Relaxed structures: Sb2VO5

In Sb2VO5, the spins of the V atoms were started parallel, alternating in sign from one plane of V to the next, or absent. The atoms, the lattice and the sizes of the moments relaxed in each state.

Sb2VO5 (C2/c), spins ferromagnetic, relaxed in r2SCAN (VASP):
{"group": "C2/c", "cell": {"a": 17.87, "b": 4.851, "c": 5.503, "beta": 94.96}, "sites": [["O", "4e", 0, 0.0357, 0.75], ["O", "8f", 0.0712, 0.4972, 0.5213], ["O", "8f", 0.2067, 0.4081, 0.8524], ["Sb", "8f", 0.1615, 0.2782, 0.154], ["V", "4e", 0, 0.3678, 0.75]]}

Sb2VO5 (C2/c), spins ferromagnetic, relaxed in PBEsol (Quantum ESPRESSO):
{"group": "C2/c", "cell": {"a": 17.623, "b": 4.863, "c": 5.419, "beta": 93.27}, "sites": [["O", "4e", 0, 0.0351, 0.75], ["O", "8f", 0.0718, 0.4932, 0.5126], ["O", "8f", 0.2083, 0.3957, 0.8443], ["Sb", "8f", 0.1617, 0.2764, 0.1631], ["V", "4e", 0, 0.365, 0.75]]}

Sb2VO5 (C2/c), spins ferromagnetic, relaxed in vdW-DF (SIESTA):
{"group": "C2/c", "cell": {"a": 18.288, "b": 5.213, "c": 5.579, "beta": 93.29}, "sites": [["O", "4e", 0, 0.0567, 0.75], ["O", "8f", 0.0703, 0.4939, 0.5128], ["O", "8f", 0.2066, 0.3884, 0.8382], ["Sb", "8f", 0.1608, 0.2895, 0.1627], ["V", "4e", 0, 0.368, 0.75]]}

Sb2VO5 (C2/c), spins alternating (001) planes, relaxed in r2SCAN (VASP):
{"group": "C2/c", "cell": {"a": 17.913, "b": 4.846, "c": 5.487, "beta": 94.91}, "sites": [["O", "4e", 0, 0.0383, 0.25], ["O", "8f", 0.0717, 0.497, 0.0211], ["O", "8f", 0.2069, 0.4076, 0.3517], ["Sb", "8f", 0.1617, 0.2779, 0.654], ["V", "4e", 0, 0.3705, 0.25]]}

Sb2VO5 (C2/c), spins alternating (001) planes, relaxed in PBEsol (Quantum ESPRESSO):
{"group": "C2/c", "cell": {"a": 17.725, "b": 4.855, "c": 5.385, "beta": 93.2}, "sites": [["O", "4e", 0, 0.0416, 0.25], ["O", "8f", 0.0728, 0.4929, 0.0122], ["O", "8f", 0.2085, 0.3944, 0.3424], ["Sb", "8f", 0.1621, 0.2759, 0.6631], ["V", "4e", 0, 0.3716, 0.25]]}

Sb2VO5 (C2/c), spins alternating (001) planes, relaxed in vdW-DF (SIESTA):
{"group": "C2/c", "cell": {"a": 18.341, "b": 5.212, "c": 5.561, "beta": 93.26}, "sites": [["O", "4e", 0, 0.0594, 0.25], ["O", "8f", 0.0708, 0.4939, 0.0128], ["O", "8f", 0.2067, 0.3878, 0.3372], ["Sb", "8f", 0.161, 0.2894, 0.6627], ["V", "4e", 0, 0.3705, 0.25]]}

Sb2VO5 (C2/c), no spin, relaxed in r2SCAN (VASP):
{"group": "C2/c", "cell": {"a": 18.057, "b": 4.83, "c": 5.4, "beta": 94.76}, "sites": [["O", "4e", 0, 0.0529, 0.75], ["O", "8f", 0.0736, 0.496, 0.5205], ["O", "8f", 0.208, 0.405, 0.8476], ["Sb", "8f", 0.1627, 0.275, 0.1542], ["V", "4e", 0, 0.3854, 0.75]]}

Sb2VO5 (C2/c), no spin, relaxed in PBEsol (Quantum ESPRESSO):
{"group": "C2/c", "cell": {"a": 17.908, "b": 4.806, "c": 5.316, "beta": 93.32}, "sites": [["O", "4e", 0, 0.0549, 0.75], ["O", "8f", 0.0742, 0.494, 0.5132], ["O", "8f", 0.2093, 0.3929, 0.8375], ["Sb", "8f", 0.1635, 0.2694, 0.1613], ["V", "4e", 0, 0.3875, 0.75]]}

Sb2VO5 (C2/c), no spin, relaxed in vdW-DF (SIESTA):
{"group": "C2/c", "cell": {"a": 18.53, "b": 5.214, "c": 5.468, "beta": 93.26}, "sites": [["O", "4e", 0, 0.0744, 0.75], ["O", "8f", 0.0721, 0.4954, 0.5134], ["O", "8f", 0.2073, 0.3848, 0.8315], ["Sb", "8f", 0.1623, 0.2861, 0.1627], ["V", "4e", 0, 0.3847, 0.75]]}
